Relaxed structures: Pd2Cu7

Films of Pd2Cu7 with (11-20) faces were cut to different thicknesses. Each has the bulk's composition, and bare surfaces. Indices refer to the conventional cell of the ordered crystal (P-31m). On the cubic axes of the simpler crystal in which Cu and Pd aren't told apart, (11-20) is of the type {211}. The in-plane lattice was held at the bulk's, and all atoms relaxed.

The (11-20) surface of Pd2Cu7 (P-31m), 4.5 Å film, relaxed in r2SCAN:
18
Lattice="6.265 0 0 0 7.8404 0 0 0 16.7847" pbc="T T F"
Cu 2.072 0 6.662
Cu 2.094 2.662 6.75
Cu 2.094 5.179 6.75
Pd 6.236 1.35 7.178
Pd 6.236 6.49 7.178
Cu 0.019 3.92 7.38
Cu 4.119 0 7.925
Cu 4.161 2.644 8.003
Cu 4.161 5.197 8.003
Cu 2.104 1.276 8.782
Cu 2.104 6.564 8.782
Cu 2.146 3.92 8.86
Cu 6.246 0 9.405
Pd 0.029 2.57 9.606
Pd 0.029 5.271 9.606
Cu 4.171 1.259 10.035
Cu 4.171 6.582 10.035
Cu 4.193 3.92 10.122

The (11-20) surface of Pd2Cu7 (P-31m), 4.5 Å film, relaxed in PBEsol:
18
Lattice="6.2408 0 0 0 7.7981 0 0 0 16.7847" pbc="T T F"
Cu 2.063 0 6.67
Cu 2.079 2.643 6.751
Cu 2.079 5.155 6.751
Pd 6.213 1.336 7.197
Pd 6.213 6.462 7.197
Cu 0.012 3.899 7.368
Cu 4.106 0 7.928
Cu 4.144 2.627 7.997
Cu 4.144 5.172 7.997
Cu 2.097 1.272 8.787
Cu 2.097 6.526 8.787
Cu 2.135 3.899 8.856
Cu 6.229 0 9.417
Pd 0.028 2.563 9.588
Pd 0.028 5.235 9.588
Cu 4.162 1.256 10.034
Cu 4.162 6.542 10.034
Cu 4.178 3.899 10.114

The (11-20) surface of Pd2Cu7 (P-31m), 6.8 Å film, relaxed in r2SCAN:
27
Lattice="6.265 0 0 0 7.8404 0 0 0 19.0358" pbc="T T F"
Cu 2.131 0 6.699
Cu 2.077 2.657 6.72
Cu 2.077 5.184 6.72
Pd 6.241 1.325 7.159
Pd 6.241 6.515 7.159
Cu 6.251 3.92 7.286
Cu 4.177 0 8.048
Cu 4.153 2.627 7.995
Cu 4.153 5.214 7.995
Cu 2.137 1.292 8.787
Cu 2.142 3.92 8.808
Cu 2.137 6.549 8.787
Cu 0 0 9.518
Pd 0 2.578 9.518
Pd 0 5.263 9.518
Cu 4.128 1.292 10.249
Cu 4.123 3.92 10.228
Cu 4.128 6.549 10.249
Cu 2.088 0 10.987
Cu 2.112 2.627 11.041
Cu 2.112 5.214 11.041
Cu 0.014 3.92 11.75
Pd 0.024 1.325 11.877
Pd 0.024 6.515 11.877
Cu 4.134 0 12.337
Cu 4.188 2.657 12.316
Cu 4.188 5.184 12.316

The (11-20) surface of Pd2Cu7 (P-31m), 6.8 Å film, relaxed in PBEsol:
27
Lattice="6.2408 0 0 0 7.7981 0 0 0 19.0358" pbc="T T F"
Cu 2.12 0 6.705
Cu 2.069 2.639 6.727
Cu 2.069 5.159 6.727
Pd 6.22 1.314 7.182
Pd 6.22 6.484 7.182
Cu 6.227 3.899 7.293
Cu 4.16 0 8.048
Cu 4.139 2.61 8
Cu 4.139 5.188 8
Cu 2.126 1.285 8.792
Cu 2.132 3.899 8.811
Cu 2.126 6.513 8.792
Cu 0 0 9.518
Pd 0 2.568 9.518
Pd 0 5.23 9.518
Cu 4.115 1.285 10.244
Cu 4.109 3.899 10.225
Cu 4.115 6.513 10.244
Cu 2.081 0 10.988
Cu 2.101 2.61 11.036
Cu 2.101 5.188 11.036
Cu 0.014 3.899 11.742
Pd 0.02 1.314 11.854
Pd 0.02 6.484 11.854
Cu 4.121 0 12.331
Cu 4.172 2.639 12.309
Cu 4.172 5.159 12.309

The (11-20) surface of Pd2Cu7 (P-31m), 9.0 Å film, relaxed in r2SCAN:
36
Lattice="6.265 0 0 0 7.8404 0 0 0 21.2869" pbc="T T F"
Cu 2.109 0 6.709
Cu 2.067 2.657 6.744
Cu 2.067 5.183 6.744
Pd 6.215 1.328 7.144
Pd 6.215 6.512 7.144
Cu 6.233 3.92 7.245
Cu 4.154 0 8.048
Cu 4.143 2.632 8.009
Cu 4.143 5.208 8.009
Cu 2.122 1.289 8.792
Cu 2.162 3.92 8.831
Cu 2.122 6.551 8.792
Cu 6.254 0 9.473
Pd 6.261 2.6 9.491
Pd 6.261 5.24 9.491
Cu 4.13 1.295 10.252
Cu 4.159 3.92 10.3
Cu 4.13 6.546 10.252
Cu 2.106 0 10.987
Cu 2.135 2.625 11.035
Cu 2.135 5.215 11.035
Pd 0.004 1.32 11.796
Cu 0.011 3.92 11.814
Pd 0.004 6.52 11.796
Cu 4.103 0 12.456
Cu 4.143 2.631 12.495
Cu 4.143 5.21 12.495
Cu 2.111 3.92 13.239
Cu 2.122 1.288 13.278
Cu 2.122 6.553 13.278
Cu 0.032 0 14.042
Pd 0.05 2.592 14.143
Pd 0.05 5.248 14.143
Cu 4.198 1.263 14.543
Cu 4.198 6.577 14.543
Cu 4.156 3.92 14.578

The (11-20) surface of Pd2Cu7 (P-31m), 9.0 Å film, relaxed in PBEsol:
36
Lattice="6.2408 0 0 0 7.7981 0 0 0 21.2869" pbc="T T F"
Cu 2.102 0 6.721
Cu 2.06 2.64 6.755
Cu 2.06 5.158 6.755
Pd 6.198 1.317 7.176
Pd 6.198 6.481 7.176
Cu 6.21 3.899 7.262
Cu 4.131 2.616 8.02
Cu 4.131 5.182 8.02
Cu 4.14 0 8.057
Cu 2.113 1.283 8.803
Cu 2.15 3.899 8.837
Cu 2.113 6.515 8.803
Cu 6.231 0 9.486
Pd 6.237 2.588 9.5
Pd 6.237 5.21 9.5
Cu 4.117 1.289 10.255
Cu 4.142 3.899 10.297
Cu 4.117 6.509 10.255
Cu 2.099 0 10.99
Cu 2.124 2.61 11.032
Cu 2.124 5.188 11.032
Pd 0.004 1.311 11.787
Cu 0.009 3.899 11.801
Pd 0.004 6.487 11.787
Cu 4.091 0 12.449
Cu 4.128 2.616 12.484
Cu 4.128 5.182 12.484
Cu 2.1 3.899 13.23
Cu 2.11 1.283 13.267
Cu 2.11 6.515 13.267
Cu 0.03 0 14.025
Pd 0.043 2.582 14.111
Pd 0.043 5.216 14.111
Cu 4.181 1.259 14.532
Cu 4.181 6.539 14.532
Cu 4.139 3.899 14.566
